Crystal record: Cs2AgBiCl6 (I4/m)

The starting structure is a calculated one from the Open Quantum Materials Database.

Method
We optimised the atoms and lattice with plane-wave PBEsol in our DFT code, keeping the symmetry. We then ran the hybrid HSE06 (our DFT code) and r2SCAN (VASP) on the result. For comparison we relaxed it with the machine-learned potential PET-OMAD-S.

Computing times, on virtual CPUs of a shared AMD EPYC server
Method | k-points | One run
PBEsol (our DFT code) | 5×5×5 | 38 s on 1 CPU
r2SCAN (VASP) | 5×5×5 | not given
HSE06 (our DFT code) | 2×2×2 | 35 s on 1 CPU
PET-OMAD-S | n/a | under 1 s on 1 CPU
One run is the wall time to compute the 10-atom cell from scratch, at fixed geometry with those k-points, plus any analysis of its bands, orbitals and charges, which differs between methods. Semilocal runs correct the energies, forces and stresses of HSE06 (our DFT code) for a coarse k-mesh, and a single run's time leaves them out.

Spin-orbit coupling is left out of the properties listed below, though the crystal holds Bi. The HSE06 k-mesh is coarse, which can put its gap about 0.1 eV off.

Structure
The crystal is tetragonal (I4/m). Its primitive cell in POSCAR format:
Cs2AgBiCl6
1.0
-3.7665 3.7665 5.3564
3.7665 -3.7665 5.3564
3.7665 3.7665 -5.3564
Cl Ag Cs Bi
6 1 2 1
Direct
0.2481 0.2481 0
0.7519 0.7519 0
0.2663 0.2286 0.4949
0.7337 0.7714 0.5051
0.2286 0.7337 0.9622
0.7714 0.2663 0.0378
0 0 0
0.75 0.25 0.5
0.25 0.75 0.5
0.5 0.5 0

Ag has 6 Cl at 2.64 to 2.66 Å; Bi has 6 Cl at 2.70 Å.

Stability
At 0 K, PBEsol finds no imaginary vibration at the zone centre.

Properties
Property | PBEsol | HSE06 | PET-OMAD-S | r2SCAN
Band gap (eV) | 1.62 | 2.75 | n/a | 2.12
Formation energy (eV/atom) | −1.402 | n/a | −1.385 | n/a
Volume per atom (Å³) | 30.40 | n/a | 30.37 | n/a
Bulk modulus (GPa) | 29 | n/a | 28 | n/a
Harmonic-mean electron mass (m_e) | 0.376 | 0.393 | n/a | 0.397
Shear modulus (GPa) | 7 | n/a | 7 | n/a

In PBEsol the gap is indirect; the valence edge is mainly Cl p and Ag d; the conduction edge is mainly Bi p and Ag s.

Experiment
A sample of this composition has been made, with a cell that fits Fm-3m (Gao et al., 2024).